Relaxed structures: In2Ga2Al3P7

One point defect at a time was put into In2Ga2Al3P7: P vacancy (site 4 of 7); In vacancy (site 1 of 2); Al interstitial. The perfect cell has 42 atoms. Its lattice was held, and the atoms relaxed.

A neutral P vacancy (site 4 of 7) in In2Ga2Al3P7 (R3m), 42-atom cell, spin-polarized, relaxed in r2SCAN:
41
Lattice="-5.9262 3.4215 0 0 6.8429 0 0 2.281 -22.6768" pbc="T T T"
P -3.947 6.84 -21.956
P -0.001 6.84 -21.956
P -1.973 3.428 -21.947
Ga -1.97 3.456 -19.556
Ga -3.951 6.862 -19.569
Ga -5.917 10.283 -19.569
P -3.957 4.589 -18.766
P -5.908 8.012 -18.761
P -1.971 8.014 -18.804
In -4.011 4.617 -16.178
In -5.843 8.045 -16.172
In -1.97 8.108 -16.249
P -1.967 5.769 -15.304
P -0.037 2.369 -15.113
P -3.892 9.216 -15.096
Ga -1.974 6.163 -13.047
Ga -0.065 2.376 -12.711
Ga -3.869 9.228 -12.685
P -3.957 6.88 -12.098
P -5.915 10.309 -12.097
In -1.991 3.227 -10.369
In -3.944 6.732 -9.537
In -0.023 6.737 -9.535
P -3.804 4.359 -8.818
P -0.165 4.358 -8.829
P -1.985 8.04 -8.761
Al -3.909 4.464 -6.442
Al -0.057 4.464 -6.448
Al -1.983 7.968 -6.403
P -5.899 5.624 -5.638
P -1.982 5.664 -5.639
P -3.992 9.044 -5.638
Al -1.978 5.673 -3.25
Al -5.917 5.663 -3.248
Al -3.967 9.084 -3.249
P -1.978 3.388 -2.472
P -3.95 6.812 -2.446
P -0.005 6.812 -2.446
Al -1.974 3.416 -0.075
Al -3.948 6.839 -0.057
Al -0.001 6.839 -0.058

A neutral P vacancy (site 4 of 7) in In2Ga2Al3P7 (R3m), 42-atom cell, spin-polarized, relaxed in PBEsol:
41
Lattice="-5.9113 3.4129 0 0 6.8258 0 0 2.2753 -22.605" pbc="T T T"
P -1.97 3.421 -21.87
P -3.938 6.823 -21.881
P -0.002 6.823 -21.881
Ga -1.969 3.443 -19.483
Ga -3.943 6.841 -19.498
Ga -5.907 10.253 -19.498
P -3.952 4.573 -18.696
P -5.898 7.986 -18.695
P -1.969 7.988 -18.729
In -1.969 8.063 -16.179
In -4.001 4.596 -16.123
In -5.847 8.01 -16.121
P -1.969 5.734 -15.228
P -0.042 2.35 -15.057
P -3.895 9.176 -15.054
Ga -1.97 6.04 -12.944
Ga -0.074 2.362 -12.666
Ga -3.864 9.19 -12.661
P -3.955 6.863 -12.048
P -5.897 10.276 -12.047
In -1.973 3.257 -10.403
In -3.93 6.735 -9.497
In -0.014 6.736 -9.497
P -3.763 4.353 -8.813
P -0.181 4.353 -8.815
P -1.972 8.072 -8.762
Al -3.888 4.463 -6.437
Al -0.056 4.462 -6.438
Al -1.972 7.968 -6.401
P -5.874 5.618 -5.632
P -1.972 5.669 -5.634
P -3.982 9.031 -5.632
Al -5.898 5.655 -3.244
Al -1.971 5.668 -3.246
Al -3.956 9.068 -3.244
P -1.971 3.385 -2.472
P -3.938 6.801 -2.438
P -0.004 6.801 -2.439
Al -1.97 3.41 -0.076
Al -3.938 6.824 -0.052
Al -0.002 6.824 -0.053

A neutral In vacancy (site 1 of 2) in In2Ga2Al3P7 (R3m), 42-atom cell, spin-polarized, relaxed in r2SCAN:
41
Lattice="-5.9262 3.4215 0 0 6.8429 0 0 2.281 -22.6768" pbc="T T T"
P -1.975 3.424 -21.981
P -3.949 6.842 -21.98
P -0.002 6.842 -21.98
Ga -1.975 3.424 -19.609
Ga -3.949 6.842 -19.607
Ga -0.002 6.842 -19.607
P -3.951 4.562 -18.831
P 0 4.562 -18.831
P -1.975 7.985 -18.831
In -3.948 4.561 -16.275
In -0.003 4.561 -16.275
In -1.975 7.989 -16.275
P -5.924 5.703 -15.255
P -1.975 5.707 -15.257
P -3.953 9.124 -15.255
Ga -5.889 5.682 -12.873
Ga -1.975 5.747 -12.875
Ga -3.988 9.103 -12.873
P -1.975 3.423 -12.298
P -3.951 6.844 -12.101
P 0 6.844 -12.101
In -3.951 6.842 -9.484
In 0 6.842 -9.484
P -3.619 4.369 -8.76
P -0.332 4.369 -8.76
P -1.975 8.365 -8.759
Al -3.911 4.538 -6.4
Al -0.039 4.538 -6.4
Al -1.975 8.027 -6.4
P -5.901 5.687 -5.607
P -1.975 5.73 -5.607
P -3.976 9.108 -5.607
Al -5.916 5.696 -3.235
Al -1.975 5.713 -3.235
Al -3.96 9.117 -3.235
P -1.975 3.421 -2.47
P -3.951 6.842 -2.443
P 0 6.842 -2.443
Al -1.975 3.422 -0.089
Al -3.951 6.843 -0.072
Al 0 6.843 -0.072

A neutral In vacancy (site 1 of 2) in In2Ga2Al3P7 (R3m), 42-atom cell, spin-polarized, relaxed in PBEsol:
41
Lattice="-5.9113 3.4129 0 0 6.8258 0 0 2.2753 -22.605" pbc="T T T"
P -1.97 3.417 -21.913
P -3.938 6.825 -21.913
P -0.003 6.825 -21.913
Ga -1.97 3.416 -19.537
Ga -3.939 6.825 -19.538
Ga -0.002 6.825 -19.538
P -3.942 4.551 -18.76
P -5.91 7.964 -18.76
P -1.97 7.965 -18.76
In -3.938 4.548 -16.206
In -0.002 4.548 -16.206
In -1.97 7.967 -16.205
P -0.002 2.276 -15.176
P -1.97 5.686 -15.177
P -3.939 9.102 -15.176
Ga -0.019 2.285 -12.781
Ga -1.97 5.664 -12.78
Ga -3.921 9.111 -12.781
P -3.941 6.825 -12.068
P 0 6.825 -12.068
P -1.97 3.411 -12.017
In -3.941 6.825 -9.46
In 0 6.825 -9.46
P -3.528 4.312 -8.784
P -0.413 4.312 -8.784
P -1.97 8.44 -8.785
Al -3.894 4.523 -6.426
Al -0.047 4.523 -6.426
Al -1.97 8.018 -6.427
P -5.879 5.669 -5.627
P -1.97 5.726 -5.626
P -3.973 9.082 -5.627
Al -5.9 5.682 -3.252
Al -1.97 5.702 -3.252
Al -3.953 9.094 -3.252
P -1.97 3.413 -2.488
P -3.941 6.826 -2.454
P 0 6.826 -2.454
Al -1.97 3.414 -0.102
Al -3.941 6.827 -0.08
Al 0 6.827 -0.08
